Monoclinic AgHgPS3 from first principles

This crystal was derived from AgHgAsS3 (Cc) by replacing As by P.

The geometry is from r2SCAN (VASP, 450 eV cutoff) under symmetry constraints. Single-point runs followed with the hybrid HSE06@PBE (GPAW). Values from PBEsol (VASP) follow a separate relaxation.

Computing times, on virtual CPUs of a shared Intel Xeon server
Method | k-points | One run
r2SCAN (VASP) | 5×5×4 | not given
PBEsol (VASP) | 5×5×4 | not given
mBJ (VASP) | 5×5×4 | not given
HSE06@PBE (GPAW) | 3×3×2 | 4.1 min on 4 CPUs
One run is the wall time to compute the 12-atom cell from scratch, at fixed geometry with those k-points, plus any analysis of its bands, orbitals and charges, which differs between methods.

Spin-orbit coupling is left out of the properties listed below, though the crystal holds Hg. The formation energy's elemental references include orthorhombic P and the S8 molecule.

The crystal is monoclinic (Cc). Its primitive cell in POSCAR format:
AgHgPS3
1.0
-6.4704 0.0684 0.0581
3.1473 -5.6538 0.0581
1.5547 2.6131 7.235
S P Ag Hg
6 2 2 2
Direct
0.0054 0.7629 0.9325
0.7629 0.0054 0.4325
0.1927 0.747 0.4739
0.4344 0.4218 0.4246
0.4218 0.4344 0.9246
0.747 0.1927 0.9739
0.676 0.3935 0.81
0.3935 0.676 0.31
0.9705 0.0308 0.7446
0.0308 0.9705 0.2446
0.3384 0.7079 0.782
0.7079 0.3384 0.282

Band gap (eV): r2SCAN gives 1.41, HSE06@PBE gives 1.94, PBEsol gives 1.11
Formation energy (eV/atom): r2SCAN gives −0.207, PBEsol gives −0.167
Volume per atom (Å³): r2SCAN gives 22.09, PBEsol gives 20.99
Harmonic-mean electron mass (m_e): r2SCAN gives 0.539, PBEsol gives 0.461
Harmonic-mean hole mass (m_e): r2SCAN gives 1.37, PBEsol gives 1.17

In r2SCAN the gap is indirect.

At 0 K, the machine-learned potential PET-OMAD-S finds no imaginary vibration in a supercell of 48 atoms.